Relaxed structures: KBiS2

In KBiS2, every K atom was replaced by Na or Rb. Each began in the structure of KBiS2, and the atoms and the lattice relaxed within its symmetry.

RbBiS2 (R-3m), held on the lattice of KBiS2, relaxed in PBEsol (Quantum ESPRESSO):
{"group": "R-3m", "cell": {"a": 4.091, "c": 22.012}, "sites": [["Bi", "3a", 0, 0, 0], ["Rb", "3b", 0, 0, 0.5], ["S", "6c", 0, 0, 0.2638]]}

RbBiS2 (R-3m), held on the lattice of KBiS2, relaxed in LDA (SIESTA):
{"group": "R-3m", "cell": {"a": 4.08, "c": 21.672}, "sites": [["Bi", "3a", 0, 0, 0], ["Rb", "3b", 0, 0, 0.5], ["S", "6c", 0, 0, 0.2622]]}
